Relaxed structures: NaPb3

Films of NaPb3 with (111) faces were cut to different thicknesses. Each has the bulk's composition, and bare surfaces. The in-plane lattice was held at the bulk's, and all atoms relaxed.

The (111) surface of NaPb3 (Pm-3m), 8.4 Å film, relaxed in PBEsol:
12
Lattice="6.8607 0 0 -3.4303 5.9415 0 0 0 18.6017" pbc="T T F"
Na 3.43 1.98 6.325
Pb 0 1.94 6.585
Pb -1.75 4.971 6.585
Pb 1.75 4.971 6.585
Pb 1.715 0.99 9.301
Pb 5.145 0.99 9.301
Na 0 3.961 9.301
Pb 3.43 3.961 9.301
Pb 3.43 0.04 12.017
Pb 1.75 2.951 12.017
Pb 5.111 2.951 12.017
Na 0 0 12.277

The (111) surface of NaPb3 (Pm-3m), 11.2 Å film, relaxed in PBEsol:
16
Lattice="6.8607 0 0 -3.4303 5.9415 0 0 0 21.4026" pbc="T T F"
Na 3.43 1.98 6.285
Pb 0 1.95 6.629
Pb -1.741 4.966 6.629
Pb 1.741 4.966 6.629
Pb 1.731 0.999 9.206
Pb 5.13 0.999 9.206
Pb 3.43 3.943 9.206
Na 0 3.961 9.429
Na 0 0 11.974
Pb 3.43 0.018 12.197
Pb 1.731 2.962 12.197
Pb 5.13 2.962 12.197
Pb 0 2.011 14.773
Pb -1.689 4.936 14.773
Pb 1.689 4.936 14.773
Na 3.43 1.98 15.118

The (111) surface of NaPb3 (Pm-3m), 14.0 Å film, relaxed in PBEsol:
20
Lattice="6.8607 0 0 -3.4303 5.9415 0 0 0 24.2034" pbc="T T F"
Na 3.43 1.98 6.315
Pb 0 1.927 6.599
Pb -1.762 4.978 6.599
Pb 1.762 4.978 6.599
Pb 1.716 0.991 9.264
Pb 5.144 0.991 9.264
Na 0 3.961 9.332
Pb 3.43 3.96 9.264
Na 0 0 12.102
Pb 3.43 0 12.102
Pb -1.715 2.971 12.102
Pb 1.715 2.971 12.102
Pb 0 1.982 14.939
Na 3.43 1.98 14.872
Pb -1.714 4.951 14.939
Pb 1.714 4.951 14.939
Pb 1.669 0.963 17.604
Pb 5.192 0.963 17.604
Pb 3.43 4.015 17.604
Na 0 3.961 17.889

The (111) surface of NaPb3 (Pm-3m), 16.8 Å film, relaxed in PBEsol:
24
Lattice="6.8607 0 0 -3.4303 5.9415 0 0 0 27.0043" pbc="T T F"
Na 3.43 1.98 6.297
Pb 0 1.977 6.649
Pb -1.719 4.953 6.649
Pb 1.719 4.953 6.649
Pb 1.732 1 9.241
Pb 5.129 1 9.241
Pb 3.43 3.942 9.241
Na 0 3.961 9.43
Na 0 0 12.009
Pb 3.43 0.019 12.168
Pb 1.732 2.961 12.168
Pb 5.129 2.961 12.168
Pb 0 1.961 14.836
Pb -1.732 4.961 14.836
Pb 1.732 4.961 14.836
Na 3.43 1.98 14.995
Na 0 3.961 17.574
Pb 1.698 0.981 17.763
Pb 5.162 0.981 17.763
Pb 3.43 3.98 17.763
Pb 3.43 0.004 20.355
Pb 1.719 2.969 20.355
Pb 5.142 2.969 20.355
Na 0 0 20.708
